RbKZn2F6 (Fm-3m)

RbKZn2F6 was modelled from KZnF3 (Pm-3m) by replacing 50% of the K by Rb in an ordered pattern.

How was it computed?
VASP relaxed the cell in PBE, with PBE PAW potentials (F, K_sv, Zn, Rb_sv), a 520 eV cutoff, Gaussian smearing of 0.02 eV. That geometry also served for the hybrid HSE06 (VASP). A copy was also relaxed with the machine-learned potential PET-MAD-S 1.6 and r2SCAN+D3(BJ) (GPAW).

Computing times, on virtual CPUs of a shared server
Method | k-points | One run
PBE (VASP) | 6×6×6 | not given
r2SCAN+D3(BJ) (GPAW) | 6×6×6 | 4 min on 2 CPUs
HSE06 (VASP) | 3×3×3 | not given
PET-MAD-S 1.6 | n/a | under 1 s on 1 CPU
One run is the wall time to compute the 10-atom cell from scratch, at fixed geometry with those k-points, plus any analysis of its bands, orbitals and charges, which differs between methods.

Where are the atoms?
The crystal is cubic (Fm-3m). Its primitive cell in extended XYZ format, in Å:
10
Lattice="4.1626 0 4.1626 0 4.1626 4.1626 0 -4.1626 4.1626" pbc="T T T"
F 0 2.081 2.081
F 0 -2.081 2.081
F 2.081 0 2.081
F 2.081 0 6.244
F 2.081 -2.081 4.163
F 2.081 2.081 4.163
Rb 0 0 0
K 0 0 4.163
Zn 2.081 -2.081 6.244
Zn 2.081 2.081 6.244

Zn has 6 F at 2.08 Å.

What does the calculation predict?
Property | PBE | HSE06 | PET-MAD-S 1.6 | r2SCAN+D3(BJ)
Band gap (eV) | 3.64 | 6.05 | n/a | 4.61
Formation energy (eV/atom) | −2.536 | n/a | −2.850 | −2.836
Volume per atom (Å³) | 14.43 | n/a | 13.53 | 13.41
Mean static permittivity | 9.6 | n/a | n/a | n/a
Bulk modulus (GPa) | 70 | n/a | 83 | n/a
Harmonic-mean electron mass (m_e) | 0.432 | n/a | n/a | 0.449

In PBE the gap is direct in this ordered cell; the valence edge is mainly F p and Zn d.

What is known of its stability?
At 0 K, PBE finds no imaginary vibration at the zone centre.